Crystal record: In4B2P5As (Pm)

In4B2P5As was built from In4Ga2P5As (Pm; itself made from InP by substitution) by replacing Ga by B.

Method
VASP relaxed the cell in PBE, with PBE PAW potentials (B, P, As, In_d), a 520 eV cutoff, Gaussian smearing of 0.02 eV. A copy was also relaxed with the machine-learned potential PET-OMAD-S.

Computing times, on virtual CPUs of a shared server
Method | k-points | One run
PBE (VASP) | 4×6×2 | 3.5 min on 2 CPUs
PET-OMAD-S | n/a | under 1 s on 1 CPU
One run is the wall time to compute the 12-atom cell from scratch, at fixed geometry with those k-points, plus any analysis of its bands, orbitals and charges, which differs between methods.

The formation energy's elemental references include orthorhombic P.

Structure
The crystal is monoclinic (Pm). Its primitive cell in extended XYZ format, in Å:
12
Lattice="0 -0.0125 5.6659 3.8261 0 0 0 11.6728 -0.0137" pbc="T T T"
P 0 9.556 3.825
P 1.913 7.742 1.699
P 0 5.934 3.832
P 1.913 4.371 1.642
P 0 1.973 4.486
B 1.913 9.432 2.78
B 1.913 6.026 2.763
As 1.913 11.233 1.633
In 0 11.385 5.558
In 0 7.755 5.649
In 0 4.201 0.004
In 1.913 2.021 2.861

Stability
At 0 K, PET-OMAD-S finds no imaginary vibration in a supercell of 48 atoms.

Properties
Property | PBE | PET-OMAD-S
Band gap (eV) | 0.03 | n/a
Formation energy (eV/atom) | −0.001 | −0.012
Volume per atom (Å³) | 21.09 | 20.29
Bulk modulus (GPa) | n/a | 81

The PBE gap is so narrow that the bands may be crossed or inverted.